Crystal record: In2Ga2STe5 (Cm)

The starting structure is that of Ga2Te3 (Imm2), with 1/2 of the Ga replaced by In and 1/6 of the Te replaced by S in one ordered arrangement.

We optimised the atoms and lattice with plane-wave HSE06, keeping the symmetry. We then ran the hybrid HISS on the result. For comparison we relaxed it with r2SCAN and the machine-learned potential PET-OMat-S.

Computing times, on virtual CPUs of a shared AMD EPYC server
Method | k-points | One run
HSE06 | 5×5×5 | 84 s on 8 CPUs
r2SCAN | 8×8×8 | 2.8 min on 8 CPUs
HISS | 4×4×4 | 2.6 min on 4 CPUs
PET-OMat-S | n/a | under 1 s on 1 CPU
One run is the wall time to compute the 10-atom cell from scratch, at fixed geometry with those k-points, plus any analysis of its bands, orbitals and charges, which differs between methods. Semilocal runs correct the energies, forces and stresses of HSE06 and HISS for a coarse k-mesh, and a single run's time leaves them out.

Spin-orbit coupling is left out of the properties listed below, though the crystal holds Te. The formation energy's elemental references include the S8 molecule. HISS is a doubly range-separated hybrid on PBE, with exact exchange only at middle range.

Monoclinic, Cm (No. 8), with a = 14.131 Å, b = 4.201 Å, c = 12.274 Å, β = 114.6°
S 2a (0.1670, 0, 0.2125)
Ga 2a (0.6584, 0, 0.8281), 2a (0.3426, 0, 0.6774)
In 2a (0.6623, 0, 0.3310), 2a (0.3274, 0, 0.1718)
Te 2a (0.1605, 0, 0.6929), 2a (0.8495, 0, 0.5446), 2a (0.5010, 0, 0.8805), 2a (0.8355, 0, 0.0239), 2a (0.4959, 0, 0.3873)

Method | Band gap (eV) | Formation energy (eV/atom) | Volume per atom (Å³) | Bulk modulus (GPa)
HSE06 | 0.66 | −0.444 | 33.13 | n/a
r2SCAN | 0.23 | −0.453 | 33.01 | n/a
PET-OMat-S | n/a | −0.344 | 34.06 | 18
HISS | 0.92 | n/a | n/a | n/a

At 0 K, PET-OMat-S finds no imaginary vibration in a supercell of 80 atoms.